Orthorhombic KTl2F7 from first principles

The starting structure is a calculated one from the Alexandria database (agm002363194).

Method
We optimised the atoms and lattice with plane-wave HSE06 in VASP, keeping the symmetry. We then ran the hybrid PBE0 (VASP) on the result. For comparison we relaxed it with r2SCAN (VASP) and the machine-learned potential PET-MAD-S 1.6.

Computing times, on virtual CPUs of a shared Intel Xeon server
Method | k-points | One run
HSE06 (VASP) | 3×3×4 | 7.1 min on 16 CPUs
r2SCAN (VASP) | 5×5×6 | 3.7 min on 4 CPUs
PBE0 (VASP) | 3×3×3 | 3.3 min on 8 CPUs
HSE06+BSE (VASP) | 4×4×5 | 5.9 min on 16 CPUs
PET-MAD-S 1.6 | n/a | under 1 s on 1 CPU
One run is the wall time to compute the 10-atom cell from scratch, at fixed geometry with those k-points, plus any analysis of its bands, orbitals and charges, which differs between methods. Semilocal runs correct the energies, forces and stresses of HSE06 (VASP) for a coarse k-mesh, and a single run's time leaves them out. The time of a method with +BSE in its name includes its semilocal bands and screening, but not the run whose gap it borrows.

A machine-learned potential finds that this structure, once disturbed, distorts and gains at least 9 meV per atom. Spin-orbit coupling is left out of the properties listed below, though the crystal holds Tl. PBE0 is a global hybrid on PBE. PBE0 typically makes a semiconductor's gap 0.5 eV too wide. The HSE06 k-mesh is coarse, which can put its gap about 0.05 eV off.

Properties
Property | HSE06 | r2SCAN | PET-MAD-S 1.6 | PBE0
Band gap (eV) | 3.91 | 2.68 | n/a | 4.66
Formation energy (eV/atom) | −2.112 | −2.251 | −2.270 | n/a
Volume per atom (Å³) | 16.69 | 16.51 | 16.45 | n/a
Harmonic-mean electron mass (m_e) | n/a | 0.435 | n/a | n/a

In HSE06 the conduction edge is mainly Tl s. MS2 in the program GPAW has no result, as it didn't converge within the allowed steps. Excitons were added by the Bethe-Salpeter equation (HSE06+BSE, in VASP), on r2SCAN bands moved rigidly to the gap of HSE06. In tests, such excitons' binding energies lay 10 to 90% above those of published calculations. The ions are held still. In a polar crystal their screening weakens the real binding, at times severalfold if it is well under 1 eV. The equation's k-mesh and limited bands can put its refractive index 5% off, or 10% near the absorption edge. HSE06's gap is often 1 to 3 eV too narrow in a wide-gap crystal, and about 1 eV in a thin film, which puts the excitons too low by as much, and an index up to 15% too high. In HSE06+BSE, the lowest direct exciton's binding energy is 0.96 eV, the lowest bright exciton's energy is 2.98 eV and the mean refractive index at 589 nm is 1.75. The binding energy counts from the smallest direct gap, and that exciton is bright.

Stability
At 0 K, local-orbital PBEsol in the program SIESTA finds it unstable, with imaginary vibration at the zone centre (down to 91i cm⁻¹).

Structure
The crystal is orthorhombic (Cmmm). Its primitive cell in extended XYZ format, in Å:
10
Lattice="3.4499 -5.6011 0 3.4499 5.6011 0 0 0 4.3193" pbc="T T T"
F 3.45 0 2.16
F 3.45 -2.386 0
F 3.45 2.386 0
F 1.305 1.589 2.16
F 5.595 -1.589 2.16
F 1.305 -1.589 2.16
F 5.595 1.589 2.16
K 0 0 0
Tl 3.45 -2.175 2.16
Tl 3.45 2.175 2.16

Tl has 7 F at 2.17 to 2.25 Å.